Crystal record: CsPH (C2/m)

CsPH was derived from CsAsH (C2/m) by replacing As by P.

The geometry is from r2SCAN (VASP, 520 eV cutoff) under symmetry constraints. Values from the hybrid HSE06 (VASP) and PBEsol (VASP) follow a separate relaxation.

Computing times, on virtual CPUs of a shared AMD EPYC server
Method | k-points | One run
r2SCAN (VASP) | 5×5×5 | not given
PBEsol (VASP) | 5×5×5 | not given
SCAN (VASP) | 5×5×5 | not given
TASK (GPAW) | 5×5×5 | 2.6 min on 2 CPUs
r2SCAN50 (VASP) | 3×3×3 | not given
HSE06 (VASP) | 3×3×3 | not given
RPA@r2SCAN (VASP) | n/a | not given
One run is the wall time to compute the 6-atom cell from scratch, at fixed geometry with those k-points, plus any analysis of its bands, orbitals and charges, which differs between methods. Semilocal runs correct the energies, forces and stresses of HSE06 (VASP) for a coarse k-mesh, and a single run's time leaves them out. The RPA's time for a cell covers about twenty starts of its program, on the primitive cell and several k-meshes, which count as one run.

The formation energy's elemental references include orthorhombic P. The HSE06 k-mesh is coarse, which can put its gap about 0.05 eV off.

Property | Method and value
Band gap (eV) | r2SCAN gives 0.93, HSE06 gives 1.53, PBEsol gives 0.50
Formation energy (eV/atom) | r2SCAN gives −0.419, HSE06 gives −0.352, PBEsol gives −0.338
Volume per atom (Å³) | r2SCAN gives 27.65, HSE06 gives 28.30, PBEsol gives 25.65
Bulk modulus (GPa) | r2SCAN gives 12, PBEsol gives 12
Harmonic-mean electron mass (m_e) | r2SCAN gives 0.748, HSE06 gives 0.863, PBEsol gives 0.741
Harmonic-mean hole mass (m_e) | r2SCAN gives 0.62, HSE06 gives 0.62, PBEsol gives 0.50

In r2SCAN the gap is direct; the valence edge is mainly P p; the conduction edge is mainly Cs d and P p. r2SCAN50 typically makes a semiconductor's gap 2.2 eV too wide. The hybrid r2SCAN50 in the program VASP disagrees on the band gap, giving 3.57 eV. TASK in the program GPAW disagrees on the harmonic-mean hole mass, giving 0.88 m_e.

At 0 K, PBEsol finds no imaginary vibration at the zone centre. The RPA's numerical error is about 5 meV per atom in a crystal with a clear gap and 15 in one without, or at times three times that, so it doesn't resolve smaller differences. In RPA@r2SCAN (VASP), at the r2SCAN geometry, this crystal's formation energy from the elements is −0.404 eV/atom.

data_CsPH
_symmetry_space_group_name_H-M 'C2/m'
_symmetry_Int_Tables_number 12
_cell_length_a 11.67
_cell_length_b 5.561
_cell_length_c 5.113
_cell_angle_alpha 90
_cell_angle_beta 90.92
_cell_angle_gamma 90
loop_
_atom_site_label
_atom_site_fract_x
_atom_site_fract_y
_atom_site_fract_z
H1 0.6588 0 0.0563
P1 0.4284 0 0.1442
Cs1 0.1316 0 0.2946

Cs has 3 H at 3.05 to 3.06 Å.